Hexagonal Ta5Zn from first principles

Ta5Zn was derived from Zr5Zn (P-62m) by replacing Zr by Ta.

The geometry is from PBEsol (our DFT code, 420 eV cutoff) under symmetry constraints. Values from the hybrid HSE06 (our DFT code) follow a separate relaxation.

Computing times, on virtual CPUs of a shared AMD EPYC server
Method | k-points | One run
PBEsol (our DFT code) | 9×9×8 | 26 s on 1 CPU
r2SCAN (our DFT code) | 9×9×8 | 28 s on 1 CPU
OFR2 (VASP) | 9×9×8 | not given
HSE06 (our DFT code) | 7×7×7 | 46 s on 4 CPUs
One run is the wall time to compute the 6-atom cell from scratch, at fixed geometry with those k-points, plus any analysis of its bands, orbitals and charges, which differs between methods.

A machine-learned potential finds that this structure, once disturbed, distorts and gains at least 87 meV per atom. The plasma energy is the unscreened one, from the bands' slopes on the Fermi surface, which was sampled on a fine grid of its own, and not on the k-mesh. It is not the plasmon's energy, which is shifted by transitions between bands. Among metals that have been measured, Drude fits to optical data mostly come within 10% of such values for simple and noble metals. They are up to about 40% lower for transition metals and their compounds, and lower still for strongly correlated ones. The mean over directions is a root mean square. Spin-orbit coupling can matter with Ta: in tests on metals with 5d elements, it lowered the plasma energy by 5% typically and 17% at most. The product ρλ of resistivity and mean free path follows from the Fermi surface alone, which was sampled on a fine grid of its own, and not on the k-mesh. It assumes one mean free path λ for all electrons, and gives neither ρ nor λ by itself. The smaller it is, the less resistivity a thin film's or wire's surfaces add. As a guide to real films it is rough: among metals that have been measured, fits to resistivity against thickness match it for some, and are larger for most, at times tenfold. The mean over directions is a harmonic one. Spin-orbit coupling can matter with Ta: in tests on W and Pt, it raised ρλ by 10 to 25%. HSE06 tends to make a metal's bands too wide and its moments too large, so a GGA is often nearer to measurement.

Property | Method and value
Formation energy (eV/atom) | PBEsol gives 0.235, HSE06 gives 0.229
Volume per atom (Å³) | PBEsol gives 17.39, HSE06 gives 17.89
Drude plasma energy (mean over directions), in eV | PBEsol gives 4.06
Resistivity times mean free path, ρλ (mean over directions), in 10⁻¹⁶ Ω m² | PBEsol gives 8.5

It has no band gap in PBEsol, and the states at the Fermi level are mainly Ta d. It has none in HSE06 either.

At 0 K, PBEsol finds it unstable, with imaginary vibration at the zone centre (down to 55i cm⁻¹). In PBEsol it is unstable against its elements.

data_Ta5Zn
_symmetry_space_group_name_H-M 'P-62m'
_symmetry_Int_Tables_number 189
_cell_length_a 4.997
_cell_length_b 4.997
_cell_length_c 4.824
_cell_angle_alpha 90
_cell_angle_beta 90
_cell_angle_gamma 120
loop_
_atom_site_label
_atom_site_fract_x
_atom_site_fract_y
_atom_site_fract_z
Zn1 0 0 0
Ta1 0.3333 0.6667 0
Ta2 0 0.3349 0.5